Relaxed structures: MgCuAs

One point defect at a time was put into MgCuAs: As vacancy; As interstitial. The perfect cell has 24 atoms. Its lattice was held, and the atoms relaxed.

A neutral As vacancy in MgCuAs (P4/nmm), 24-atom cell, relaxed in PBE (GPAW):
{"group": "I4mm", "cell": {"a": 8.019, "c": 12.64}, "sites": [["As", "2a", 0, 0, 0.1298], ["As", "4b", 0, 0.5, 0.1235], ["As", "8c", 0.2486, 0.2486, 0.8725], ["Cu", "8d", 0, 0.2351, 0.5042], ["Cu", "8d", 0, 0.2473, 0.9998], ["Mg", "2a", 0, 0, 0.3418], ["Mg", "2a", 0, 0, 0.8336], ["Mg", "4b", 0, 0.5, 0.3406], ["Mg", "8c", 0.2475, 0.2475, 0.6583]]}

A neutral As interstitial in MgCuAs (P4/nmm), 24-atom cell, relaxed in PBE (GPAW):
25
Lattice="8.0194 0 0 0 -8.0194 0 -4.0097 4.0097 -6.3201" pbc="T T T"
As -2.008 -3.924 -4.806
As 2.007 -0.462 -4.77
As -2.004 -0.085 -4.821
As 2.005 -3.391 -4.665
Mg -0.433 1.958 -4.407
Mg 4.43 1.954 -4.417
Mg -0.156 -1.979 -4.219
Mg 4.166 -1.979 -4.215
As 1.998 2.158 -4.203
Mg 2.004 0.116 -2.195
Mg 6.016 -4.102 -2.143
Mg 2.009 -3.929 -2.068
Mg 6.015 -0.117 -2.043
As -0.018 -6.042 -1.741
As 4.025 -6.037 -1.746
As -0.031 -2.009 -1.555
As 4.052 -2.006 -1.55
Cu 6.011 -6.097 -0.357
Cu 2.009 -1.759 -0.278
Cu 2.005 -5.974 -0.202
Cu 6.025 -2.348 -0.188
Cu 4.025 -7.903 -0.052
Cu -0.041 -4.156 -0.095
Cu 4.056 -4.15 -0.094
Cu -0.025 -7.907 -0.049
